Computed properties of W6PdIr (Pm-3)

This crystal was derived from V3Ir (Pm-3n) by replacing V by W, then replacing 50% of the Ir by Pd in an ordered pattern.

The geometry is from r2SCAN (VASP, 450 eV cutoff) under symmetry constraints. Values from the hybrid HSE06 (VASP), PBEsol (GPAW) and the machine-learned potential PET-OMat-S follow a separate relaxation.

Computing times, on virtual CPUs of a shared Intel Xeon server
Method | k-points | One run
r2SCAN (VASP) | 7×7×7 | not given
r2SCAN (GPAW) | 7×7×7 | 1.7 min on 8 CPUs
PBEsol (GPAW) | 7×7×7 | 1.9 min on 2 CPUs
OFR2 (VASP) | 7×7×7 | not given
LAK (VASP) | 7×7×7 | not given
HSE06 (VASP) | 6×6×6 | not given
PET-OMat-S | n/a | under 1 s on 1 CPU
PBEsol+DMFT (w2dynamics) | 10×10×10 | not given
One run is the wall time to compute the 8-atom cell from scratch, at fixed geometry with those k-points, plus any analysis of its bands, orbitals and charges, which differs between methods. HSE06 (VASP) takes its exact exchange from every second k-point along each axis. DMFT's k-points and times are for primitive cells, which can have fewer atoms, and one run covers its bands and all the iterations of its loop.

HSE06 tends to make a metal's bands too wide and its moments too large, so a GGA is often nearer to measurement. The density of states is a broadened average over interpolated bands, and can be 20% or more from the value at the Fermi level itself.

The crystal is cubic (Pm-3). Its primitive cell in extended XYZ format, in Å:
8
Lattice="5.0025 0 0 0 5.0025 0 0 0 5.0025" pbc="T T T"
W 1.261 0 2.501
W 3.742 0 2.501
W 2.501 3.742 0
W 2.501 1.261 0
W 0 2.501 3.742
W 0 2.501 1.261
Pd 0 0 0
Ir 2.501 2.501 2.501

Property | r2SCAN | HSE06 | PBEsol | PET-OMat-S
Formation energy (eV/atom) | 0.122 | 0.151 | 0.077 | 0.108
Volume per atom (Å³) | 15.65 | 15.46 | 15.39 | 15.88
Bulk modulus (GPa) | 314 | n/a | 317 | 277
Density of states within 0.4 eV of E_F (states/eV per atom) | 0.92 | 0.72 | 0.97 | n/a
Shear modulus (GPa) | 84 | n/a | 98 | 86
Debye temperature from elasticity (K) | 286 | n/a | 307 | 288

It has no band gap in r2SCAN, and the states at the Fermi level are mainly W d. It has none in HSE06 either. Dynamical mean-field theory (PBEsol+DMFT in w2dynamics; U = 5.1 eV and J = 0.7 eV on Pd d) describes the paramagnet at 600 K. Such results depend on U and J. The paramagnet is a Fermi liquid. It has a mass enhancement of 1.0 and no large unscreened d moment.

At 0 K, PBEsol finds no imaginary vibration at the zone centre. In r2SCAN it is unstable against its elements.